Tetragonal B4Sb2AsP from first principles

This crystal was built from InP (F-43m) by replacing 25% of the P by As in an ordered pattern, then replacing 66.7% of the P by Sb in an ordered pattern, then replacing In by B.

How was it computed?
The geometry is from PBE (VASP, 520 eV cutoff) under symmetry constraints. Values from the machine-learned potential PET-MAD-S 1.6 follow a separate relaxation.

Computing times, on virtual CPUs of a shared server
Method | k-points | One run
PBE (VASP) | 5×5×5 | 85 s on 1 CPU
PET-MAD-S 1.6 | n/a | under 1 s on 1 CPU
One run is the wall time to compute the 8-atom cell from scratch, at fixed geometry with those k-points, plus any analysis of its bands, orbitals and charges, which differs between methods.

The formation energy's elemental references include orthorhombic P.

Where are the atoms?
The crystal is tetragonal (P-42m). Its primitive cell in POSCAR format:
B4Sb2AsP
1.0
0 -4.9678 0
4.9678 0 0
0 0 5.0105
As Sb P B
1 2 1 4
Direct
0.25 0.75 0.75
0.75 0.75 0.25
0.25 0.25 0.25
0.75 0.25 0.75
0.9917 0.0083 0.9721
0.5083 0.0083 0.5279
0.5083 0.4917 0.9721
0.9917 0.4917 0.5279

What is known of its stability?
At 0 K, PBE finds no imaginary vibration at the zone centre. In PBE it is unstable against its elements.

What does the calculation predict?
Property | Method and value
Band gap (eV) | PBE gives 0.76
Formation energy (eV/atom) | PBE gives 0.179, PET-MAD-S 1.6 gives 0.102
Volume per atom (Å³) | PBE gives 15.46, PET-MAD-S 1.6 gives 15.18
Bulk modulus (GPa) | PBE gives 118, PET-MAD-S 1.6 gives 126

In PBE the gap is indirect; the valence edge is mainly B p and Sb p.